Relaxed structures: YScInN3

One point defect at a time was put into YScInN3: In vacancy (site 2 of 2); Sc vacancy; Y interstitial. The perfect cell has 24 atoms. Its lattice was held, and the atoms relaxed.

A neutral In vacancy (site 2 of 2) in YScInN3 (Pmmm), 24-atom cell, spin-polarized, relaxed in PBE (Quantum ESPRESSO):
{"group": "Fmmm", "cell": {"a": 6.694, "b": 9.475, "c": 19.891}, "sites": [["In", "4b", 0, 0, 0.5], ["In", "8f", 0.25, 0.25, 0.25], ["N", "8d", 0.25, 0, 0.25], ["N", "8h", 0, 0.2386, 0.5], ["N", "16m", 0, 0.2495, 0.1599], ["N", "16n", 0.2413, 0, 0.4152], ["Sc", "16j", 0.25, 0.25, 0.0783], ["Y", "8i", 0, 0, 0.1582], ["Y", "8i", 0, 0, 0.3334]]}

A neutral Sc vacancy in YScInN3 (Pmmm), 24-atom cell, spin-polarized, relaxed in PBE (Quantum ESPRESSO):
23
Lattice="-3.3472 4.7375 0 -3.3472 -4.7375 0 3.3472 0 9.9453" pbc="T T T"
N -3.347 -2.442 0.009
N -3.347 2.442 0.009
In 0 0 0.117
N -4.867 0 1.57
N -1.827 0 1.57
Y -1.674 -2.369 1.777
Y -1.674 2.369 1.777
N -3.347 -2.151 3.366
N -3.347 2.151 3.366
Sc -3.347 0 3.455
In -1.674 -2.369 4.941
In -1.674 2.369 4.941
N -4.893 0 5.124
N -1.801 0 5.124
Sc 0 0 6.398
N 0 -2.334 6.596
Sc -3.347 0 6.613
N 0 2.334 6.596
N -1.654 0 8.149
N 1.654 0 8.149
Y -1.674 -2.369 8.251
Y -1.674 2.369 8.251
In 0 0 9.866

A neutral Y interstitial in YScInN3 (Pmmm), 24-atom cell, spin-polarized, relaxed in PBE (Quantum ESPRESSO):
25
Lattice="-3.3472 4.7375 0 -3.3472 -4.7375 0 3.3472 0 9.9453" pbc="T T T"
In -3.374 -0.148 0.024
N -3.356 2.426 0.081
N -3.304 -2.767 0.248
N -1.824 -0.159 1.602
Y -1.707 2.637 1.569
Y -1.575 -2.478 1.864
N -5.268 0.003 2.447
Sc -0.481 0.561 2.975
Sc -3.28 -0.072 3.207
N -2.975 1.942 3.291
N -3.334 -2.215 3.41
In -2.238 3.689 4.348
N -1.016 -0.433 4.688
In -1.904 -2.424 5.123
N -4.259 0.386 5.23
Y -2.136 1.317 5.567
N -0.118 1.993 6.753
Sc -3.826 -0.663 6.901
Sc -0.049 -0.276 6.854
N 0.007 -2.285 7.047
N -1.989 -0.168 7.554
Y -1.748 -2.481 8.317
N 1.529 -0.15 8.379
Y -1.787 1.914 8.542
In 3.152 -0.151 9.942
